Computed properties of Ta2CSe (P-6m2)

The starting structure is that of TaP (P-6m2), with P replaced by equal parts of C and Se in one ordered arrangement.

Structure relaxed by PBE in the program VASP. Relaxed separately: the machine-learned potential SevenNet-0.

Computing times, on virtual CPUs of a shared server
Method | k-points | One run
PBE (VASP) | 12×12×5 | 74 s on 1 CPU
SevenNet-0 | n/a | under 1 s on 1 CPU
One run is the wall time to compute the 4-atom cell from scratch, at fixed geometry with those k-points, plus any analysis of its bands, orbitals and charges, which differs between methods.

The density of states is a broadened average over interpolated bands, and can be 20% or more from the value at the Fermi level itself. The formation energy's elemental references include diamond-cubic C. The Fermi velocity is from interpolated bands, which at times puts it 10 to 20% too low.

{"space_group": "P-6m2 (No. 187)", "abc_angstrom": [3.18, 3.18, 6.606], "angles": [90, 90, 120], "sites": [["C", "1b", 0, 0, 0.5], ["Se", "1a", 0, 0, 0], ["Ta", "2i", 0.6667, 0.3333, 0.2882]]}

At 0 K, PBE finds no imaginary vibration at the zone centre.

Property | PBE | SevenNet-0
Formation energy (eV/atom) | −0.410 | −0.477
Volume per atom (Å³) | 14.46 | 14.89
Bulk modulus (GPa) | 218 | 248
Density of states at E_F (states/eV per atom) | 0.19 | n/a
Shear modulus (GPa) | 140 | 78
Debye temperature from elasticity (K) | 445 | 339
Highest phonon at Γ (cm⁻¹) | 531 | 361
Mean Fermi velocity (10⁵ m/s) | 2.9 | n/a

It has no band gap in PBE, and the states at the Fermi level are mainly Ta d.